Lu4HfO4Se4 (C2/m)

This crystal was built from Lu4TiO4Se4 (C2/m; itself made from Gd4TiO4Se4 by substitution) by replacing Ti by Hf.

We optimised the atoms and lattice with plane-wave PBE in Quantum ESPRESSO, keeping the symmetry. We then ran r2SCAN (VASP) and PBEsol (VASP) on the result. For comparison we relaxed it with the machine-learned potential MACE-MPA-0.

Computing times, on virtual CPUs of a shared server
Method | k-points | One run
PBE (Quantum ESPRESSO) | 7×7×7 | 9.2 min on 16 CPUs
PBEsol (VASP) | 7×7×7 | not given
r2SCAN (VASP) | 7×7×7 | not given
MACE-MPA-0 | n/a | under 1 s on 1 CPU
One run is the wall time to compute the 13-atom cell from scratch, at fixed geometry with those k-points, plus any analysis of its bands, orbitals and charges, which differs between methods.

PBE (Quantum ESPRESSO): With a pseudopotential that has Lu's f shell in the core, Lu's bonds to O and F come out up to 2% shorter than in all-electron runs with the same functional, and volumes up to 6% smaller.

Property | Method and value
Band gap (eV) | PBE gives 0.88, r2SCAN gives 1.17, PBEsol gives 0.80
Formation energy (eV/atom) | PBE gives −2.725, MACE-MPA-0 gives −2.780
Volume per atom (Å³) | PBE gives 18.69, MACE-MPA-0 gives 18.82
Bulk modulus (GPa) | MACE-MPA-0 gives 78
Harmonic-mean electron mass (m_e) | PBEsol gives 0.301
Harmonic-mean hole mass (m_e) | PBEsol gives 0.43

In PBE the gap is indirect; the valence edge is mainly Se p; the conduction edge is mainly Hf d.

At 0 K, MACE-MPA-0 finds no imaginary vibration in a supercell of 26 atoms.

The crystal is monoclinic (C2/m). Its primitive cell in extended XYZ format, in Å:
13
Lattice="0 -3.6652 0 -7.6892 1.8326 0.0007 -3.2801 1.8326 -8.6191" pbc="T T T"
O -8.704 0 -3.565
O -7.483 1.833 -2.047
O -3.486 -1.833 -6.572
O -2.265 0 -5.054
Hf 0 0 0
Se -6.689 1.833 -5.447
Se -1.952 -1.833 -0.18
Se -4.28 -1.833 -3.171
Se -9.017 1.833 -8.438
Lu -4.317 0 -5.684
Lu -6.652 0 -2.934
Lu -9.03 0 -5.715
Lu -1.94 0 -2.903

Hf has 2 O at 2.06 and 4 Se at 2.68 Å.